Relaxed structures: CrCo2Zn2

One point defect at a time was put into CrCo2Zn2: Co-on-Cr antisite; Zn vacancy. The perfect cell has 25 atoms. Its lattice was held, and the atoms relaxed.

CrCo2Zn2 (I4/mmm), relaxed in r2SCAN:
{"group": "I4/mmm", "cell": {"a": 2.585, "c": 17.276}, "sites": [["Co", "4e", 0, 0, 0.4087], ["Cr", "2a", 0, 0, 0], ["Zn", "4e", 0, 0, 0.1904]]}

CrCo2Zn2 (I4/mmm), relaxed in PBEsol:
{"group": "I4/mmm", "cell": {"a": 2.572, "c": 17.301}, "sites": [["Co", "4e", 0, 0, 0.4088], ["Cr", "2a", 0, 0, 0], ["Zn", "4e", 0, 0, 0.1906]]}

A neutral Co-on-Cr antisite in CrCo2Zn2 (I4/mmm), 25-atom cell, relaxed in r2SCAN:
{"group": "I4/m", "cell": {"a": 5.78, "c": 17.276}, "sites": [["Co", "2a", 0, 0, 0], ["Co", "4e", 0, 0, 0.4127], ["Co", "16i", 0.1006, 0.2979, 0.0909], ["Cr", "8h", 0.1086, 0.3089, 0.5], ["Zn", "4e", 0, 0, 0.191], ["Zn", "16i", 0.0979, 0.2987, 0.3105]]}

A neutral Co-on-Cr antisite in CrCo2Zn2 (I4/mmm), 25-atom cell, relaxed in PBEsol:
{"group": "I4/m", "cell": {"a": 5.751, "c": 17.301}, "sites": [["Co", "2a", 0, 0, 0], ["Co", "4e", 0, 0, 0.4122], ["Co", "16i", 0.1006, 0.2982, 0.0909], ["Cr", "8h", 0.1084, 0.3076, 0.5], ["Zn", "4e", 0, 0, 0.1911], ["Zn", "16i", 0.0979, 0.2989, 0.3101]]}

A neutral Zn vacancy in CrCo2Zn2 (I4/mmm), 25-atom cell, relaxed in r2SCAN:
{"group": "I4", "cell": {"a": 5.78, "c": 17.276}, "sites": [["Co", "2a", 0, 0, 0.6092], ["Co", "2a", 0, 0, 0.7926], ["Co", "8c", 0.1, 0.2984, 0.2911], ["Co", "8c", 0.1007, 0.3001, 0.1087], ["Cr", "2a", 0, 0, 0.2002], ["Cr", "8c", 0.097, 0.3005, 0.7006], ["Zn", "2a", 0, 0, 0.0091], ["Zn", "8c", 0.099, 0.2976, 0.5084], ["Zn", "8c", 0.1119, 0.3058, 0.8908]]}

A neutral Zn vacancy in CrCo2Zn2 (I4/mmm), 25-atom cell, relaxed in PBEsol:
{"group": "I4", "cell": {"a": 5.751, "c": 17.301}, "sites": [["Co", "2a", 0, 0, 0.6092], ["Co", "2a", 0, 0, 0.7926], ["Co", "8c", 0.0998, 0.2984, 0.291], ["Co", "8c", 0.1006, 0.3001, 0.1088], ["Cr", "2a", 0, 0, 0.2001], ["Cr", "8c", 0.0972, 0.3003, 0.7006], ["Zn", "2a", 0, 0, 0.0088], ["Zn", "8c", 0.099, 0.2977, 0.5082], ["Zn", "8c", 0.1136, 0.3061, 0.891]]}
